Orthorhombic Co7Ag from first principles

The starting structure is that of Co (P6_3/mmc), with 1/8 of the Co replaced by Ag in one ordered arrangement.

Method
The geometry is from PBEsol (VASP, 450 eV cutoff) under symmetry constraints. Single-point runs followed with r2SCAN (VASP) and r2SCAN-L (VASP). Values from the machine-learned potential MACE-MPA-0 follow a separate relaxation.

Computing times, on virtual CPUs of a shared Intel Xeon server
Method | k-points | One run
PBEsol (VASP) | 10×10×10 | not given
r2SCAN (VASP) | 10×10×10 | not given
r2SCAN-L (VASP) | 10×10×10 | not given
MACE-MPA-0 | n/a | under 1 s on 1 CPU
PBEsol+DMFT (w2dynamics) | 8×8×8 | 9.6 min on 16 CPUs
One run is the wall time to compute the 8-atom cell from scratch, at fixed geometry with those k-points, plus any analysis of its bands, orbitals and charges, which differs between methods. DMFT's k-points and times are for primitive cells, which can have fewer atoms, and one run covers its bands and all the iterations of its loop.

r2SCAN-L is an orbital-free form of r2SCAN, which takes the density's Laplacian in place of the kinetic energy density. The density of states is a broadened average over interpolated bands, and can be 20% or more from the value at the Fermi level itself. The spins were started parallel, and another order may lie lower.

Properties
Formation energy (eV/atom): PBEsol gives 0.204, MACE-MPA-0 gives 0.210
Spin moment per atom (μB): PBEsol gives 1.39, r2SCAN gives 1.56, r2SCAN-L gives 1.45
Volume per atom (Å³): PBEsol gives 11.13, MACE-MPA-0 gives 11.82
Bulk modulus (GPa): MACE-MPA-0 gives 175
Density of states at E_F (states/eV per atom): PBEsol gives 0.94, r2SCAN gives 0.75, r2SCAN-L gives 0.86

It has no band gap in PBEsol, and the states at the Fermi level are mainly Co d. Dynamical mean-field theory (PBEsol+DMFT in w2dynamics; U = 7.3 eV and J = 0.88 eV on Co d) describes the paramagnet at 600 K. Such results depend on U and J. The paramagnet is a metal whose quasiparticles are damped, so its mass enhancement is rough. It has a mass enhancement of 2.5 and unscreened d moments of up to 0.9 μB.

Stability
At 0 K, MACE-MPA-0 finds no imaginary vibration in a supercell of 64 atoms. In PBEsol it is unstable against its elements.

Structure
{"space_group": "Fmm2 (No. 42)", "abc_angstrom": [5.014, 8.12, 8.744], "angles": [90, 90, 90], "sites": [["Co", "8c", 0, 0.2376, 0.0399], ["Co", "8d", 0.2453, 0, 0.4544], ["Co", "8b", 0.25, 0.25, 0.2982], ["Co", "4a", 0, 0, 0.2111], ["Ag", "4a", 0, 0, 0.7036]]}